Relaxed structures: Ti6CSe2

Biaxial strain was applied to Ti6CSe2 in the (001) plane. Positive strain is tensile. Indices refer to the conventional cell of the ordered crystal (C2/m). The atoms and the rest of the lattice relaxed, so that the only stress is the imposed one.

Ti6CSe2 (C2/m), -1.2% biaxial strain in the (001) plane, relaxed in r2SCAN (VASP):
{"group": "C2/m", "cell": {"a": 10.089, "b": 3.264, "c": 8.023, "beta": 90.41}, "sites": [["C", "2a", 0, 0, 0], ["Se", "4i", 0.2493, 0.5, 0.75], ["Ti", "4i", 0.0454, 0, 0.7398], ["Ti", "4i", 0.1315, 0.5, 0.0445], ["Ti", "4i", 0.1389, 0.5, 0.4469]]}

Ti6CSe2 (C2/m), -1.2% biaxial strain in the (001) plane, relaxed in PBEsol (VASP):
{"group": "C2/m", "cell": {"a": 9.926, "b": 3.239, "c": 7.972, "beta": 90.47}, "sites": [["C", "2a", 0, 0, 0], ["Se", "4i", 0.2493, 0, 0.2511], ["Ti", "4i", 0.0461, 0, 0.7411], ["Ti", "4i", 0.1322, 0.5, 0.0447], ["Ti", "4i", 0.138, 0.5, 0.4478]]}

Ti6CSe2 (C2/m), -2.4% biaxial strain in the (001) plane, relaxed in r2SCAN (VASP):
{"group": "C2/m", "cell": {"a": 9.967, "b": 3.225, "c": 8.115, "beta": 90.24}, "sites": [["C", "2a", 0, 0, 0], ["Se", "4i", 0.2493, 0, 0.2506], ["Ti", "4i", 0.0455, 0, 0.7421], ["Ti", "4i", 0.1328, 0.5, 0.0438], ["Ti", "4i", 0.138, 0.5, 0.4485]]}

Ti6CSe2 (C2/m), -2.4% biaxial strain in the (001) plane, relaxed in PBEsol (VASP):
{"group": "C2/m", "cell": {"a": 9.805, "b": 3.199, "c": 8.062, "beta": 90.33}, "sites": [["C", "2a", 0, 0, 0], ["Se", "4i", 0.2481, 0, 0.2517], ["Ti", "4i", 0.0461, 0, 0.7435], ["Ti", "4i", 0.1336, 0.5, 0.0442], ["Ti", "4i", 0.1372, 0.5, 0.4493]]}

Ti6CSe2 (C2/m), -3.6% biaxial strain in the (001) plane, relaxed in r2SCAN (VASP):
{"group": "C2/m", "cell": {"a": 9.844, "b": 3.185, "c": 8.211, "beta": 90.03}, "sites": [["C", "2a", 0, 0, 0], ["Se", "4i", 0.2479, 0, 0.2512], ["Ti", "4i", 0.0457, 0, 0.7444], ["Ti", "4i", 0.134, 0.5, 0.0435], ["Ti", "4i", 0.137, 0.5, 0.4501]]}

Ti6CSe2 (C2/m), -3.6% biaxial strain in the (001) plane, relaxed in PBEsol (VASP):
{"group": "C2/m", "cell": {"a": 9.685, "b": 3.16, "c": 8.156, "beta": 90.13}, "sites": [["C", "2a", 0, 0, 0], ["Se", "4i", 0.2467, 0, 0.2523], ["Ti", "4i", 0.0463, 0, 0.7458], ["Ti", "4i", 0.1348, 0.5, 0.0438], ["Ti", "4i", 0.1363, 0.5, 0.4509]]}

Ti6CSe2 (C2/m), -3.6% biaxial strain in the (001) plane, other dimensions held, relaxed in r2SCAN (VASP):
{"group": "C2/m", "cell": {"a": 9.845, "b": 3.185, "c": 7.936, "beta": 90.51}, "sites": [["C", "2a", 0, 0, 0], ["Se", "4i", 0.2499, 0.5, 0.7491], ["Ti", "4i", 0.0448, 0, 0.7389], ["Ti", "4i", 0.1336, 0.5, 0.0441], ["Ti", "4i", 0.1381, 0.5, 0.4483]]}

Ti6CSe2 (C2/m), -3.6% biaxial strain in the (001) plane, other dimensions held, relaxed in PBEsol (VASP):
{"group": "C2/m", "cell": {"a": 9.685, "b": 3.16, "c": 7.887, "beta": 90.59}, "sites": [["C", "2a", 0, 0, 0], ["Se", "4i", 0.2488, 0, 0.2519], ["Ti", "4i", 0.0453, 0, 0.7403], ["Ti", "4i", 0.1343, 0.5, 0.0442], ["Ti", "4i", 0.1372, 0.5, 0.4491]]}
